Na2Ni3P2Cl2 (C2/c)

The starting structure is that of K2Ni3S4 (Fddd), with S replaced by equal parts of P and Cl and K replaced by Na in one ordered arrangement.

How was it computed?
We optimised the atoms and lattice with plane-wave PBEsol in VASP, keeping the symmetry. For comparison we relaxed it with the machine-learned potential PET-OMat-S.

Computing times, on virtual CPUs of a shared server
Method | k-points | One run
PBEsol (VASP) | 6×6×6 | 3.6 min on 16 CPUs
PET-OMat-S | n/a | under 1 s on 1 CPU
One run is the wall time to compute the 18-atom cell from scratch, at fixed geometry with those k-points, plus any analysis of its bands, orbitals and charges, which differs between methods.

A machine-learned potential finds that this structure, once disturbed, distorts and gains at least 22 meV per atom. The properties listed below are for a state with no moment on Ni. The formation energy's elemental references include orthorhombic P.

What does the calculation predict?
Property | Method and value
Formation energy (eV/atom) | PBEsol gives −0.555, PET-OMat-S gives −0.578
Volume per atom (Å³) | PBEsol gives 17.29, PET-OMat-S gives 18.36

It has no band gap in PBEsol.

What is known of its stability?
At 0 K, PET-OMat-S finds a vibration that is very soft or unstable.

Where are the atoms?
The crystal is monoclinic (C2/c). Its primitive cell in extended XYZ format, in Å:
18
Lattice="5.4124 0 -0.003 -2.7092 0 4.6478 2.7062 -12.3773 -0.0015" pbc="T T T"
Na 3.38 -4.769 3.483
Na 3.38 -1.232 3.483
Na 2.029 -7.608 1.16
Na 2.029 -11.146 1.16
P 0.624 -1.396 1.895
P 3.433 -1.396 0.426
P 4.785 -10.981 2.748
P 1.976 -10.981 4.217
Cl 3.351 -4.713 0.392
Cl 0.707 -4.713 1.929
Cl 2.058 -7.665 4.251
Cl 4.702 -7.665 2.715
Ni 2.029 -2.848 1.16
Ni 4.735 -2.951 1.159
Ni 3.38 -9.53 3.483
Ni 0.674 -9.426 3.484
Ni 0.674 -2.833 3.484
Ni 4.735 -9.544 1.159